Relaxed structures: Ba2Zn6Sn3

In Ba2Zn6Sn3, one Ba atom in 6 was replaced by Cs or La. All runs used one cell of 33 atoms, in which the atoms and the lattice relaxed.

Ba2Zn6Sn3 (P31m), relaxed in r2SCAN:
{"group": "P31m", "cell": {"a": 8.239, "c": 4.602}, "sites": [["Ba", "2b", "1/3", "2/3", 0.9996], ["Sn", "3c", 0, 0.6487, 0.4981], ["Zn", "3c", 0, 0.3027, 0.5039], ["Zn", "3c", 0, 0.8248, 0.9983]]}

Ba2Zn6Sn3 (P31m), relaxed in HSE06:
{"group": "P31m", "cell": {"a": 8.293, "c": 4.619}, "sites": [["Ba", "2b", "1/3", "2/3", 0], ["Sn", "3c", 0, 0.3538, 0.5008], ["Zn", "3c", 0, 0.177, 0.0006], ["Zn", "3c", 0, 0.6985, 0.4986]]}

Cs substituting for Ba in Ba2Zn6Sn3 (P31m), 1 in 6, relaxed in r2SCAN:
{"group": "R3", "cell": {"a": 14.333, "c": 13.943}, "sites": [["Ba", "3a", 0, 0, 0.6625], ["Ba", "3a", 0, 0, 0.9998], ["Ba", "9b", 0.0003, 0.3299, "1/3"], ["Cs", "3a", 0, 0, 0.3381], ["Sn", "9b", 0.2157, 0.0992, 0.8325], ["Sn", "9b", 0.2169, 0.4449, 0.1682], ["Sn", "9b", 0.2182, 0.4483, 0.8342], ["Zn", "9b", 0.1007, 0.5631, 0.1851], ["Zn", "9b", 0.1014, 0.8714, 0.8146], ["Zn", "9b", 0.1019, 0.8736, 0.1641], ["Zn", "9b", 0.1109, 0.7321, 0.9998], ["Zn", "9b", 0.1167, 0.724, 0.3353], ["Zn", "9b", 0.1211, 0.7413, 0.6659]]}

Cs substituting for Ba in Ba2Zn6Sn3 (P31m), 1 in 6, relaxed in PBEsol:
{"group": "R3", "cell": {"a": 14.186, "c": 13.688}, "sites": [["Ba", "3a", 0, 0, 0.3303], ["Ba", "3a", 0, 0, 0.6668], ["Ba", "9b", 0.0003, 0.3314, 0.9999], ["Cs", "3a", 0, 0, 0.0036], ["Sn", "9b", 0.2143, 0.0965, 0.4994], ["Sn", "9b", 0.2155, 0.4502, 0.5006], ["Sn", "9b", 0.2157, 0.4476, 0.835], ["Zn", "9b", 0.0994, 0.8688, 0.8287], ["Zn", "9b", 0.0997, 0.5648, 0.8471], ["Zn", "9b", 0.1002, 0.8685, 0.488], ["Zn", "9b", 0.1141, 0.7373, 0.6659], ["Zn", "9b", 0.1159, 0.7304, 0.0019], ["Zn", "9b", 0.1201, 0.7399, 0.3332]]}

Cs substituting for Ba in Ba2Zn6Sn3 (P31m), 1 in 6, relaxed in HSE06:
{"group": "R3", "cell": {"a": 14.428, "c": 13.978}, "sites": [["Ba", "3a", 0, 0, 0.3298], ["Ba", "3a", 0, 0, 0.6669], ["Ba", "9b", 0.0003, 0.3317, 0.9998], ["Cs", "3a", 0, 0, 0.0036], ["Sn", "9b", 0.2153, 0.0982, 0.499], ["Sn", "9b", 0.2154, 0.4465, 0.8347], ["Sn", "9b", 0.2161, 0.4491, 0.5], ["Zn", "9b", 0.1001, 0.8705, 0.8314], ["Zn", "9b", 0.1005, 0.5647, 0.846], ["Zn", "9b", 0.101, 0.8702, 0.4888], ["Zn", "9b", 0.115, 0.7318, 0.6661], ["Zn", "9b", 0.117, 0.7254, 0.0013], ["Zn", "9b", 0.1205, 0.7356, 0.3327]]}

La substituting for Ba in Ba2Zn6Sn3 (P31m), 1 in 6, relaxed in r2SCAN:
{"group": "R3", "cell": {"a": 14.185, "c": 13.789}, "sites": [["Ba", "3a", 0, 0, 0.3326], ["Ba", "3a", 0, 0, 0.667], ["Ba", "9b", 0.0004, 0.3301, 0.6666], ["La", "3a", 0, 0, 0.0001], ["Sn", "9b", 0.2148, 0.1003, 0.8327], ["Sn", "9b", 0.215, 0.0987, 0.1643], ["Sn", "9b", 0.216, 0.448, 0.169], ["Zn", "9b", 0.1009, 0.5646, 0.1711], ["Zn", "9b", 0.1027, 0.5611, 0.5227], ["Zn", "9b", 0.1042, 0.8751, 0.1407], ["Zn", "9b", 0.1086, 0.7061, 0.3343], ["Zn", "9b", 0.1193, 0.7024, 0.6652], ["Zn", "9b", 0.1207, 0.7207, 0.0001]]}

La substituting for Ba in Ba2Zn6Sn3 (P31m), 1 in 6, relaxed in PBEsol:
{"group": "R3", "cell": {"a": 14.047, "c": 13.484}, "sites": [["Ba", "3a", 0, 0, 0.6683], ["Ba", "3a", 0, 0, 0.9992], ["Ba", "9b", 0.0001, 0.3329, 0.6667], ["La", "3a", 0, 0, 0.333], ["Sn", "9b", 0.2134, 0.096, 0.1679], ["Sn", "9b", 0.2135, 0.0965, 0.4983], ["Sn", "9b", 0.2157, 0.4481, 0.5021], ["Zn", "9b", 0.0997, 0.5633, 0.5027], ["Zn", "9b", 0.1007, 0.5639, 0.8376], ["Zn", "9b", 0.1023, 0.8725, 0.4902], ["Zn", "9b", 0.1101, 0.6937, 0.6699], ["Zn", "9b", 0.1157, 0.7004, 0.3322], ["Zn", "9b", 0.1166, 0.6928, 0.999]]}

La substituting for Ba in Ba2Zn6Sn3 (P31m), 1 in 6, relaxed in HSE06:
{"group": "R3", "cell": {"a": 14.275, "c": 13.794}, "sites": [["Ba", "3a", 0, 0, 0.3333], ["Ba", "3a", 0, 0, 0.6666], ["Ba", "9b", 0.0005, 0.3314, 0.6666], ["La", "3a", 0, 0, 0.9999], ["Sn", "9b", 0.2123, 0.096, 0.8333], ["Sn", "9b", 0.2125, 0.0955, 0.1644], ["Sn", "9b", 0.215, 0.4497, 0.1687], ["Zn", "9b", 0.0989, 0.5652, 0.1707], ["Zn", "9b", 0.1005, 0.5632, 0.5183], ["Zn", "9b", 0.1026, 0.564, 0.8117], ["Zn", "9b", 0.1129, 0.7132, 0.3351], ["Zn", "9b", 0.12, 0.7102, 0.6653], ["Zn", "9b", 0.1213, 0.7235, 0.9994]]}
